Relaxed structures: TaCo6Al

One point defect at a time was put into TaCo6Al: Ta-on-Co antisite (site 1 of 2); Ta-on-Co antisite (site 2 of 2); H interstitial. The perfect cell has 24 atoms. Its lattice was held, and the atoms relaxed.

TaCo6Al (P-6m2), spin-polarized, relaxed in PBEsol:
{"group": "P-6m2", "cell": {"a": 5.078, "c": 4.072}, "sites": [["Al", "1d", "1/3", "2/3", 0.5], ["Co", "3j", 0.1661, 0.3321, 0], ["Co", "3k", 0.3174, 0.1587, 0.5], ["Ta", "1e", "2/3", "1/3", 0]]}

A neutral Ta-on-Co antisite (site 1 of 2) in TaCo6Al (P-6m2), 24-atom cell, spin-polarized, relaxed in r2SCAN:
24
Lattice="-2.5364 -4.3932 4.1816 5.0728 0 4.1816 -2.5364 4.3932 4.1816" pbc="T T T"
Co -0.021 -1.321 2.047
Co 1.262 0.734 2.105
Co -1.259 0.76 2.108
Ta -2.536 -3.183 4.182
Co -1.271 -0.774 4.153
Co 1.229 -0.685 4.16
Co -0.045 1.406 4.159
Ta -2.536 1.462 4.182
Ta 2.368 1.509 4.236
Co -1.145 3.588 4.205
Al 2.512 -1.396 6.217
Co -1.185 0.686 6.242
Al -2.512 -1.396 6.328
Co 0 -1.415 6.272
Co 1.185 0.686 6.303
Al 0 2.906 6.272
Ta -2.368 1.509 8.309
Co 1.145 3.588 8.34
Co 1.271 -0.774 8.392
Co -1.229 -0.685 8.385
Co 0.045 1.406 8.385
Co -1.262 0.734 10.44
Co 1.259 0.76 10.437
Co 0.021 -1.321 10.498

A neutral Ta-on-Co antisite (site 1 of 2) in TaCo6Al (P-6m2), 24-atom cell, spin-polarized, relaxed in PBEsol:
24
Lattice="-2.5389 -4.3975 4.0721 5.0778 0 4.0721 -2.5389 4.3975 4.0721" pbc="T T T"
Co -0.02 -1.337 2.014
Co -1.256 0.736 2.056
Co 1.223 -0.711 4.042
Ta -2.539 -3.088 4.072
Co -1.261 -0.792 4.072
Co -0.024 1.397 4.066
Ta -2.539 1.469 4.072
Ta 2.363 1.497 4.126
Co -1.223 3.635 4.101
Al 2.514 -1.394 5.996
Co -1.28 -3.655 6.108
Co 1.28 -3.655 6.108
Co 0 -1.397 6.108
Co -1.196 0.683 6.077
Co 1.196 0.683 6.139
Al 0 2.9 6.108
Al -2.514 -1.394 6.22
Co 1.261 -0.792 8.144
Ta -2.363 1.497 8.091
Co 1.223 3.635 8.115
Co -1.223 -0.711 8.174
Co 0.024 1.397 8.151
Co 0.02 -1.337 10.202
Co 1.256 0.736 10.16

A neutral Ta-on-Co antisite (site 2 of 2) in TaCo6Al (P-6m2), 24-atom cell, spin-polarized, relaxed in r2SCAN:
24
Lattice="-2.5364 -4.3932 4.1816 5.0728 0 4.1816 -2.5364 4.3932 4.1816" pbc="T T T"
Co 0.046 -1.339 2.067
Co -1.125 0.718 2.143
Co 1.296 -0.775 4.138
Co -2.536 -2.934 4.182
Co -1.284 -0.777 4.172
Ta -2.536 1.45 4.182
Co 0.041 1.427 4.183
Co -1.295 3.657 4.233
Ta 2.562 1.392 4.444
Al 2.706 -1.4 6.24
Co -1.26 0.725 6.209
Co -1.211 -3.647 6.269
Co 1.211 -3.647 6.276
Al -2.706 -1.4 6.305
Ta 0 -1.326 6.272
Co 1.26 0.725 6.336
Al 0 2.848 6.272
Ta -2.562 1.392 8.101
Co 1.295 3.657 8.312
Co -1.296 -0.775 8.407
Co 1.284 -0.777 8.373
Co -0.041 1.427 8.362
Co 1.125 0.718 10.402
Co -0.046 -1.339 10.478

A neutral Ta-on-Co antisite (site 2 of 2) in TaCo6Al (P-6m2), 24-atom cell, spin-polarized, relaxed in PBEsol:
24
Lattice="-2.5389 -4.3975 4.0721 5.0778 0 4.0721 -2.5389 4.3975 4.0721" pbc="T T T"
Co 0.023 -1.365 2.043
Co -1.157 0.702 2.074
Co 1.268 -0.775 4.046
Co -2.539 -2.932 4.072
Co -1.292 -0.775 4.061
Co 0.021 1.42 4.103
Ta -2.539 1.474 4.072
Co -1.318 3.676 4.106
Ta 2.555 1.361 4.235
Al 2.699 -1.454 6.048
Co -1.325 -3.613 6.112
Co 1.325 -3.613 6.105
Ta 0 -1.327 6.108
Co -1.251 0.732 6.067
Co 1.251 0.732 6.15
Al 0 2.965 6.108
Al -2.699 -1.454 6.168
Ta -2.555 1.361 7.981
Co -0.021 1.42 8.113
Co 1.318 3.676 8.11
Co -1.268 -0.775 8.17
Co 1.292 -0.775 8.156
Co 1.157 0.702 10.142
Co -0.023 -1.365 10.173

A neutral H interstitial in TaCo6Al (P-6m2), 24-atom cell, spin-polarized, relaxed in r2SCAN:
{"group": "R3", "cell": {"a": 8.786, "c": 12.545}, "sites": [["Al", "9b", 0.0001, 0.3328, 0.1704], ["Co", "9b", 0, 0.8417, 0.1699], ["Co", "9b", 0, 0.8386, 0.8378], ["Co", "9b", 0.0001, 0.8413, 0.5038], ["Co", "9b", 0.001, 0.1653, 0.3372], ["Co", "9b", 0.1627, 0.496, 0.336], ["Co", "9b", 0.1655, 0.0009, 0.0032], ["H", "3a", 0, 0, 0.749], ["Ta", "9b", 0.0018, 0.6683, 0.0031]]}

A neutral H interstitial in TaCo6Al (P-6m2), 24-atom cell, spin-polarized, relaxed in PBEsol:
{"group": "R3", "cell": {"a": 8.795, "c": 12.216}, "sites": [["Al", "9b", 0.0002, 0.333, 0.8302], ["Co", "9b", 0.0001, 0.1662, 0.9974], ["Co", "9b", 0.0001, 0.1659, 0.3302], ["Co", "9b", 0.0003, 0.8385, 0.8321], ["Co", "9b", 0.1585, 0.1584, 0.1636], ["Co", "9b", 0.1589, 0.1587, 0.4964], ["Co", "9b", 0.1641, 0.4972, 0.3291], ["H", "3a", 0, 0, 0.7396], ["Ta", "9b", 0.0008, 0.6674, 0.9967]]}
